Computed properties of In4ScAlAs2N4 (P3m1)

This crystal was modelled from In4GaAlN6 (P3m1; itself made from InN by substitution) by replacing Ga by Sc, then replacing 33.3% of the N by As in an ordered pattern.

The DFT code relaxed the cell in PBEsol, with the DFT code's soft PAW datasets, plane waves to 420 eV, Gaussian smearing of 0.1 eV. A copy was also relaxed with the machine-learned potential PET-MAD-S 1.6 and r2SCAN.

Computing times, on virtual CPUs of a shared Intel Xeon (Granite Rapids) server
Method | k-points | One run
PBEsol | 11×11×2 | 3.4 min on 1 CPU
r2SCAN | 11×11×2 | 2 min on 1 CPU
HSE06 | 6×6×1 | 3.5 min on 2 CPUs
PET-MAD-S 1.6 | n/a | under 1 s on 1 CPU
One run is the wall time to compute the 12-atom cell from scratch, at fixed geometry with those k-points, plus any analysis of its bands, orbitals and charges, which differs between methods.

The density of states is a broadened average over interpolated bands, and can be 20% or more from the value at the Fermi level itself.

Property | Method and value
Formation energy (eV/atom) | PBEsol gives −0.207, PET-MAD-S 1.6 gives −0.342, r2SCAN gives −0.312
Volume per atom (Å³) | PBEsol gives 17.79, PET-MAD-S 1.6 gives 18.03, r2SCAN gives 18.08
Bulk modulus (GPa) | PET-MAD-S 1.6 gives 99
Density of states within 0.4 eV of E_F (states/eV per atom) | PBEsol gives 0.24, r2SCAN gives 0.16

It has no band gap in PBEsol.

At 0 K, PET-MAD-S 1.6 finds no imaginary vibration in a supercell of 48 atoms. Its PBEsol energy of mixing from In4ScAlN6 and In4ScAlAs6 in the P3m1 structure is +213 meV/atom.

The crystal is trigonal, P3m1 (No. 156), with a = 3.608 Å, c = 18.933 Å. Its sites are N 1c (2/3, 1/3, 0.3080), 1b (1/3, 2/3, 0.4591), 1c (2/3, 1/3, 0.9509), 1b (1/3, 2/3, 0.8015); As 1b (1/3, 2/3, 0.1159), 1c (2/3, 1/3, 0.6117); Al 1c (2/3, 1/3, 0.4796); Sc 1b (1/3, 2/3, 0.9743); In 1c (2/3, 1/3, 0.1943), 1b (1/3, 2/3, 0.3423), 1c (2/3, 1/3, 0.8348), 1b (1/3, 2/3, 0.6878).